Sc2MnCuAl4 (Amm2)

This crystal was modelled from Sc2MnCuGa4 (Amm2) by replacing Ga by Al.

How was it computed?
Structure relaxed by PBEsol in the program VASP. Also run on that structure: r2SCAN (GPAW) and v2-sregTM (VASP). Relaxed separately: the machine-learned potential SevenNet-l3i5.

Computing times, on virtual CPUs of a shared Intel Xeon server
Method | k-points | One run
PBEsol (VASP) | 6×10×10 | not given
r2SCAN (GPAW) | 6×10×10 | 12 min on 8 CPUs
v2-sregTM (VASP) | 6×10×10 | not given
SevenNet-l3i5 | n/a | under 1 s on 1 CPU
PBEsol+DMFT (w2dynamics) | 10×10×6 | not given
One run is the wall time to compute the 8-atom cell from scratch, at fixed geometry with those k-points, plus any analysis of its bands, orbitals and charges, which differs between methods. DMFT's k-points and times are for primitive cells, which can have fewer atoms, and one run covers its bands and all the iterations of its loop.

The formation energy's elemental references include antiferromagnetic fcc Mn. v2-sregTM is a simplified and regularised form of Tao and Mo's meta-GGA. The density of states is a broadened average over interpolated bands, and can be 20% or more from the value at the Fermi level itself. The spins were started parallel, and another order may lie lower.

Where are the atoms?
data_Sc2MnCuAl4
_symmetry_space_group_name_H-M 'Amm2'
_symmetry_Int_Tables_number 38
_cell_length_a 6.749
_cell_length_b 4.01
_cell_length_c 9.604
_cell_angle_alpha 90
_cell_angle_beta 90
_cell_angle_gamma 90
loop_
_atom_site_label
_atom_site_fract_x
_atom_site_fract_y
_atom_site_fract_z
Sc1 0 0 0.0056
Sc2 0.5 0 0.147
Mn1 0 0 0.285
Cu1 0.5 0 0.8624
Al1 0.1995 0 0.7147
Al2 0.3029 0 0.4328

What does the calculation predict?
Property | Method and value
Formation energy (eV/atom) | PBEsol gives −0.380, SevenNet-l3i5 gives −0.443
Spin moment per atom (μB) | PBEsol gives 0.23, r2SCAN gives 0.30, v2-sregTM gives 0.26
Volume per atom (Å³) | PBEsol gives 16.25, SevenNet-l3i5 gives 16.44
Bulk modulus (GPa) | SevenNet-l3i5 gives 92
Density of states at E_F (states/eV per atom) | PBEsol gives 0.66, r2SCAN gives 0.50, v2-sregTM gives 0.60

It has no band gap in PBEsol, and the states at the Fermi level are mainly Mn d and Sc d. Dynamical mean-field theory (PBEsol+DMFT in w2dynamics; U = 6 eV and J = 0.76 eV on Mn d) describes the paramagnet at 600 K. Such results depend on U and J. The paramagnet is a metal whose quasiparticles are damped, so its mass enhancement is rough. It has a mass enhancement of 2.4 and unscreened d moments of up to 1.7 μB.

What is known of its stability?
At 0 K, SevenNet-l3i5 finds no imaginary vibration in a supercell of 64 atoms.